Crystal record: Zr2TaTiO8 (C222)

This crystal was built from Hf2WTiO8 (C222; itself made from TiO2 by substitution) by replacing W by Ta, then replacing Hf by Zr.

The geometry is from r2SCAN (VASP, 520 eV cutoff) under symmetry constraints. Values from the hybrid HSE06 (VASP), PBEsol (VASP) and the machine-learned potential SevenNet-l3i5 follow a separate relaxation.

Computing times, on virtual CPUs of a shared Intel Xeon server
Method | k-points | One run
r2SCAN (VASP) | 7×7×6 | 3 min on 16 CPUs
PBEsol (VASP) | 7×7×6 | 2.7 min on 8 CPUs
HSE06 (VASP) | 2×2×2 | 4.4 min on 16 CPUs
SevenNet-l3i5 | n/a | under 1 s on 1 CPU
One run is the wall time to compute the 12-atom cell from scratch, at fixed geometry with those k-points, plus any analysis of its bands, orbitals and charges, which differs between methods. Semilocal runs correct the energies, forces and stresses of HSE06 (VASP) for a coarse k-mesh, and a single run's time leaves them out.

The HSE06 k-mesh is coarse, which can put its gap about 0.1 eV off. The density of states is a broadened average over interpolated bands, and can be 20% or more from the value at the Fermi level itself. The spins were started parallel, and another order may lie lower. A review of the runs doubts the band gap from HSE06 (VASP), as the run may have ended in a false, metastable or unconverged electronic or spin state.

data_Zr2TaTiO8
_symmetry_space_group_name_H-M 'C222'
_symmetry_Int_Tables_number 21
_cell_length_a 5.62
_cell_length_b 10.304
_cell_length_c 5.615
_cell_angle_alpha 90
_cell_angle_beta 90
_cell_angle_gamma 90
loop_
_atom_site_label
_atom_site_fract_x
_atom_site_fract_y
_atom_site_fract_z
O1 0 0.3053 0.5
O2 0.2422 0.0417 0.7568
O3 0 0.1988 0
Ti1 0 0.5 0.5
Zr1 0.25 0.25 0.7447
Ta1 0 0 0

At 0 K, SevenNet-l3i5 finds no imaginary vibration at the zone centre.

Property | r2SCAN | HSE06 | PBEsol | SevenNet-l3i5
Band gap (eV) | 0.33 | 1.46 | 0.00 | n/a
Formation energy (eV/atom) | −3.443 | −3.352 | −3.213 | −3.087
Spin moment per atom (μB) | 0.08 | 0.08 | 0.05 | n/a
Volume per atom (Å³) | 13.55 | 13.51 | 13.27 | 13.83
Bulk modulus (GPa) | n/a | n/a | n/a | 153
Density of states within 0.4 eV of E_F (states/eV per atom) | n/a | n/a | 0.42 | n/a

In r2SCAN the valence edge is mainly Ti d; the conduction edge is mainly Zr d and Ta d. PBEsol+DMFT in the program w2dynamics has no result, as its self-consistent loop didn't settle.